Relaxed structures: In4C2Ge

Hydrostatic pressure was applied to In4C2Ge. The atoms and the lattice relaxed at each pressure.

In4C2Ge (R3m), unstable to distortion according to a learned potential, relaxed in r2SCAN+rVV10 (VASP):
{"group": "R3m", "cell": {"a": 3.572, "c": 38.899}, "sites": [["C", "3a", 0, 0, 0.2373], ["C", "3a", 0, 0, 0.991], ["Ge", "3a", 0, 0, 0.757], ["In", "3a", 0, 0, 0.1432], ["In", "3a", 0, 0, 0.2937], ["In", "3a", 0, 0, 0.6886], ["In", "3a", 0, 0, 0.8893]]}

In4C2Ge (R3m), unstable to distortion according to a learned potential, relaxed in LDA (CP2K):
{"group": "R3m", "cell": {"a": 3.517, "c": 38.372}, "sites": [["C", "3a", 0, 0, 0.0094], ["C", "3a", 0, 0, 0.7635], ["Ge", "3a", 0, 0, 0.2423], ["In", "3a", 0, 0, 0.1131], ["In", "3a", 0, 0, 0.3114], ["In", "3a", 0, 0, 0.707], ["In", "3a", 0, 0, 0.8534]]}

In4C2Ge (R3m), at 2 GPa, relaxed in rev-vdW-DF2 (VASP):
{"group": "R3m", "cell": {"a": 3.535, "c": 38.837}, "sites": [["C", "3a", 0, 0, 0.2363], ["C", "3a", 0, 0, 0.9902], ["Ge", "3a", 0, 0, 0.7577], ["In", "3a", 0, 0, 0.1483], ["In", "3a", 0, 0, 0.2926], ["In", "3a", 0, 0, 0.6885], ["In", "3a", 0, 0, 0.8863]]}

In4C2Ge (R3m), at 2 GPa, relaxed in r2SCAN+rVV10 (VASP):
{"group": "R3m", "cell": {"a": 3.534, "c": 38.26}, "sites": [["C", "3a", 0, 0, 0.2365], ["C", "3a", 0, 0, 0.9914], ["Ge", "3a", 0, 0, 0.7582], ["In", "3a", 0, 0, 0.1448], ["In", "3a", 0, 0, 0.2933], ["In", "3a", 0, 0, 0.6892], ["In", "3a", 0, 0, 0.8866]]}

In4C2Ge (R3m), at 2 GPa, relaxed in LDA (CP2K):
{"group": "R3m", "cell": {"a": 3.479, "c": 37.955}, "sites": [["C", "3a", 0, 0, 0.0091], ["C", "3a", 0, 0, 0.7638], ["Ge", "3a", 0, 0, 0.2415], ["In", "3a", 0, 0, 0.1152], ["In", "3a", 0, 0, 0.3108], ["In", "3a", 0, 0, 0.7073], ["In", "3a", 0, 0, 0.8523]]}

In4C2Ge (R3m), at 4 GPa, relaxed in rev-vdW-DF2 (VASP):
{"group": "R3m", "cell": {"a": 3.496, "c": 38.451}, "sites": [["C", "3a", 0, 0, 0.0094], ["C", "3a", 0, 0, 0.7638], ["Ge", "3a", 0, 0, 0.2416], ["In", "3a", 0, 0, 0.1155], ["In", "3a", 0, 0, 0.3108], ["In", "3a", 0, 0, 0.7076], ["In", "3a", 0, 0, 0.8512]]}

In4C2Ge (R3m), at 4 GPa, relaxed in r2SCAN+rVV10 (VASP):
{"group": "R3m", "cell": {"a": 3.496, "c": 37.878}, "sites": [["C", "3a", 0, 0, 0.2362], ["C", "3a", 0, 0, 0.9916], ["Ge", "3a", 0, 0, 0.7589], ["In", "3a", 0, 0, 0.146], ["In", "3a", 0, 0, 0.293], ["In", "3a", 0, 0, 0.6896], ["In", "3a", 0, 0, 0.8847]]}

In4C2Ge (R3m), at 4 GPa, relaxed in LDA (CP2K):
{"group": "R3m", "cell": {"a": 3.445, "c": 37.654}, "sites": [["C", "3a", 0, 0, 0.0088], ["C", "3a", 0, 0, 0.7639], ["Ge", "3a", 0, 0, 0.241], ["In", "3a", 0, 0, 0.1167], ["In", "3a", 0, 0, 0.3103], ["In", "3a", 0, 0, 0.7074], ["In", "3a", 0, 0, 0.8519]]}

In4C2Ge (R3m), at 8 GPa, relaxed in rev-vdW-DF2 (VASP):
{"group": "R3m", "cell": {"a": 3.426, "c": 37.986}, "sites": [["C", "3a", 0, 0, 0.2363], ["C", "3a", 0, 0, 0.9911], ["Ge", "3a", 0, 0, 0.759], ["In", "3a", 0, 0, 0.1492], ["In", "3a", 0, 0, 0.2924], ["In", "3a", 0, 0, 0.6901], ["In", "3a", 0, 0, 0.8819]]}

In4C2Ge (R3m), at 8 GPa, relaxed in r2SCAN+rVV10 (VASP):
{"group": "R3m", "cell": {"a": 3.43, "c": 37.459}, "sites": [["C", "3a", 0, 0, 0.2362], ["C", "3a", 0, 0, 0.9919], ["Ge", "3a", 0, 0, 0.7595], ["In", "3a", 0, 0, 0.1472], ["In", "3a", 0, 0, 0.2928], ["In", "3a", 0, 0, 0.6904], ["In", "3a", 0, 0, 0.8819]]}

In4C2Ge (R3m), at 8 GPa, relaxed in LDA (CP2K):
{"group": "R3m", "cell": {"a": 3.386, "c": 37.266}, "sites": [["C", "3a", 0, 0, 0.0084], ["C", "3a", 0, 0, 0.7638], ["Ge", "3a", 0, 0, 0.2405], ["In", "3a", 0, 0, 0.1189], ["In", "3a", 0, 0, 0.3094], ["In", "3a", 0, 0, 0.7075], ["In", "3a", 0, 0, 0.8516]]}
